Relaxed structures: Ba2FeTaO6

The amount of H in Ba2FeTaO6 was varied, by putting it in place of one O atom (next to 2 Fe) in cells of 40, 20 and 10 atoms. In each cell the atoms and the lattice relaxed.

Ba2FeTaO6 (P4/mmm), spin-polarized, relaxed in LDA (VASP):
{"group": "P4/mmm", "cell": {"a": 3.96, "c": 8.021}, "sites": [["Ba", "2g", 0, 0, 0.2738], ["Fe", "1d", 0.5, 0.5, 0.5], ["O", "2e", 0, 0.5, 0.5], ["O", "2f", 0, 0.5, 0], ["O", "2h", 0.5, 0.5, 0.2444], ["Ta", "1c", 0.5, 0.5, 0]]}

Ba2FeTaO6 (P4/mmm), spin-polarized, relaxed in WC (Quantum ESPRESSO) (doubtful):
{"group": "P4/mmm", "cell": {"a": 3.997, "c": 8.318}, "sites": [["Ba", "2g", 0, 0, 0.2726], ["Fe", "1d", 0.5, 0.5, 0.5], ["O", "2e", 0, 0.5, 0.5], ["O", "2f", 0, 0.5, 0], ["O", "2h", 0.5, 0.5, 0.2367], ["Ta", "1c", 0.5, 0.5, 0]]}

Ba2FeTaO6 (P4/mmm), spin-polarized, relaxed in revTPSS (VASP) (doubtful):
{"group": "P4/mmm", "cell": {"a": 4.017, "c": 8.347}, "sites": [["Ba", "2g", 0, 0, 0.2723], ["Fe", "1d", 0.5, 0.5, 0.5], ["O", "2e", 0, 0.5, 0.5], ["O", "2f", 0, 0.5, 0], ["O", "2h", 0.5, 0.5, 0.2364], ["Ta", "1c", 0.5, 0.5, 0]]}

H substituting for O (next to 2 Fe) in Ba2FeTaO6 (P4/mmm), 4.17% H, spin-polarized, relaxed in LDA (VASP):
{"group": "Immm", "cell": {"a": 7.935, "b": 7.938, "c": 15.962}, "sites": [["Ba", "8l", 0, 0.2465, 0.1137], ["Ba", "8l", 0, 0.2517, 0.3871], ["Fe", "4e", 0.2497, 0, 0], ["Fe", "4f", 0.2416, 0, 0.5], ["H", "2d", 0, 0.5, 0], ["O", "2a", 0, 0, 0], ["O", "2b", 0, 0.5, 0.5], ["O", "2c", 0, 0, 0.5], ["O", "4i", 0, 0, 0.2536], ["O", "4j", 0, 0.5, 0.2482], ["O", "8k", 0.25, 0.25, 0.25], ["O", "8m", 0.2461, 0.5, 0.1241], ["O", "8m", 0.2491, 0, 0.1301], ["O", "8n", 0.2459, 0.258, 0], ["Ta", "8m", 0.2496, 0.5, 0.2481]]}

H substituting for O (next to 2 Fe) in Ba2FeTaO6 (P4/mmm), 8.33% H, spin-polarized, relaxed in LDA (VASP):
{"group": "Fmm2", "cell": {"a": 7.958, "b": 15.749, "c": 7.995}, "sites": [["Ba", "16e", 0.2489, 0.1141, 0.1303], ["Fe", "4a", 0, 0, 0.3768], ["Fe", "4a", 0, 0, 0.9013], ["H", "4a", 0, 0, 0.5828], ["O", "4a", 0, 0, 0.1373], ["O", "8b", 0.25, 0.25, 0.3789], ["O", "8c", 0, 0.1239, 0.3828], ["O", "8c", 0, 0.127, 0.8691], ["O", "8c", 0, 0.2463, 0.1283], ["O", "8d", 0.2481, 0, 0.3792], ["Ta", "8c", 0, 0.2485, 0.3792]]}

H substituting for O (next to 2 Fe) in Ba2FeTaO6 (P4/mmm), 16.7% H, spin-polarized, relaxed in LDA (VASP):
10
Lattice="2.8099 -2.8099 0.0056 2.8058 2.8058 0.0056 -0.0156 0 7.8231" pbc="T T T"
O 1.434 -1.405 1.936
Ta 2.836 -0.002 1.939
O 1.432 1.403 1.936
O 2.833 -0.002 3.909
Ba 0.024 0 4.051
O 1.426 -1.405 5.848
H 1.424 1.403 5.848
Fe 2.829 -0.002 5.85
Ba 0.017 0 7.639
O 2.825 -0.002 7.791

H substituting for O (next to 2 Fe) in Ba2FeTaO6 (P4/mmm), 16.7% H, spin-polarized, relaxed in WC (Quantum ESPRESSO) (doubtful):
10
Lattice="2.8167 -2.8167 0.0056 2.8239 2.8239 0.0056 -0.0167 0 8.3665" pbc="T T T"
O 2.853 0.004 0.1
O 1.437 -1.408 2.07
Ta 2.849 0.004 2.073
O 1.44 1.412 2.07
O 2.845 0.004 4.046
Ba 0.024 0 4.318
O 1.428 -1.408 6.254
Fe 2.84 0.004 6.256
H 1.432 1.412 6.254
Ba 0.016 0 8.183

H substituting for O (next to 2 Fe) in Ba2FeTaO6 (P4/mmm), 16.7% H, spin-polarized, relaxed in revTPSS (VASP) (doubtful):
10
Lattice="2.8326 -2.8326 0.0056 2.8366 2.8366 0.0057 -0.0168 0 8.4442" pbc="T T T"
O 2.867 0.002 0.116
O 1.445 -1.416 2.09
Ta 2.863 0.002 2.092
O 1.447 1.418 2.09
O 2.859 0.002 4.068
Ba 0.024 0 4.341
O 1.436 -1.416 6.312
Fe 2.855 0.002 6.314
H 1.438 1.418 6.312
Ba 0.016 0 8.277
